Relaxed structures: Ba2FeNbO6

In Ba2FeNbO6, every Fe atom was replaced by Al, Ti, Co or Ru. Each began in the structure of Ba2FeNbO6, and the atoms and the lattice relaxed within its symmetry.

Ba2FeNbO6 (P4/mmm), spin-polarized, relaxed in PBE (GPAW):
{"group": "P4/mmm", "cell": {"a": 4.038, "c": 8.442}, "sites": [["Ba", "2h", 0.5, 0.5, 0.2698], ["Fe", "1b", 0, 0, 0.5], ["Nb", "1a", 0, 0, 0], ["O", "2e", 0, 0.5, 0.5], ["O", "2f", 0, 0.5, 0], ["O", "2g", 0, 0, 0.233]]}
